Relaxed structures: Na2SeO4

One point defect at a time was put into Na2SeO4: Na vacancy; Se vacancy; Na interstitial. The perfect cell has 28 atoms. Its lattice was held, and the atoms relaxed.

A neutral Na vacancy in Na2SeO4 (Fddd), 28-atom cell, spin-polarized, relaxed in PBE (GPAW):
27
Lattice="-6.1944 0 0 0 -5.1754 -6.3862 0 -5.1754 6.3862" pbc="T T T"
O -5.668 -6.811 -4.126
O -0.592 -3.612 -4.133
Se -4.653 -7.762 -3.181
Na -1.612 -5.862 -3.192
Na -4.671 -4.492 -3.141
O -3.718 -6.69 -2.318
O -2.516 -3.606 -2.296
O -0.801 -6.12 -1.06
O -2.109 -9.448 -0.951
O -4.062 -1.065 -0.924
O -5.161 -4.089 -0.831
Na 0 -8.275 0
Se 0 -5.12 0
Na -3.097 -3.379 0
Na 0 -1.879 0
Se -3.097 -0.048 0
O -1.034 -4.089 0.831
O -2.133 -1.065 0.924
O -4.085 -9.448 0.951
O -5.394 -6.12 1.06
O -2.476 -6.69 2.318
O -3.679 -3.606 2.296
Na -1.523 -4.492 3.141
Se -1.541 -7.762 3.181
Na -4.583 -5.862 3.192
O -0.526 -6.811 4.126
O -5.602 -3.612 4.133

A neutral Se vacancy in Na2SeO4 (Fddd), 28-atom cell, spin-polarized, relaxed in PBE (GPAW):
{"group": "C222", "cell": {"a": 10.351, "b": 12.772, "c": 6.194}, "sites": [["Na", "4e", 0.1779, 0, 0], ["Na", "4f", 0.1985, 0.5, 0.5], ["Na", "8l", 0.0605, 0.2472, 0.2577], ["O", "8l", 0.0738, 0.0571, 0.3765], ["O", "8l", 0.0984, 0.4272, 0.1548], ["O", "8l", 0.1506, 0.1792, 0.9177], ["O", "8l", 0.1547, 0.3235, 0.6034], ["Se", "2b", 0, 0.5, 0], ["Se", "4k", 0.25, 0.25, 0.7615]]}

A neutral Na interstitial in Na2SeO4 (Fddd), 28-atom cell, spin-polarized, relaxed in PBE (GPAW):
{"group": "C2", "cell": {"a": 10.351, "b": 12.772, "c": 6.194, "beta": 90.0}, "sites": [["Na", "2a", 0, 0.5551, 0], ["Na", "4c", 0.0716, 0.261, 0.2436], ["Na", "4c", 0.0744, 0.7528, 0.7308], ["Na", "4c", 0.1946, 0.0008, 0.5197], ["Na", "4c", 0.2225, 0.4874, 0.9665], ["O", "4c", 0.0931, 0.0746, 0.1611], ["O", "4c", 0.0981, 0.9273, 0.8495], ["O", "4c", 0.0987, 0.5666, 0.655], ["O", "4c", 0.1151, 0.4466, 0.2887], ["O", "4c", 0.1457, 0.8233, 0.3898], ["O", "4c", 0.1476, 0.3206, 0.8938], ["O", "4c", 0.1594, 0.6767, 0.0785], ["O", "4c", 0.16, 0.1781, 0.5813], ["Se", "2a", 0, 0.0016, 0], ["Se", "2b", 0, 0.4862, 0.5], ["Se", "4c", 0.249, 0.748, 0.2499]]}
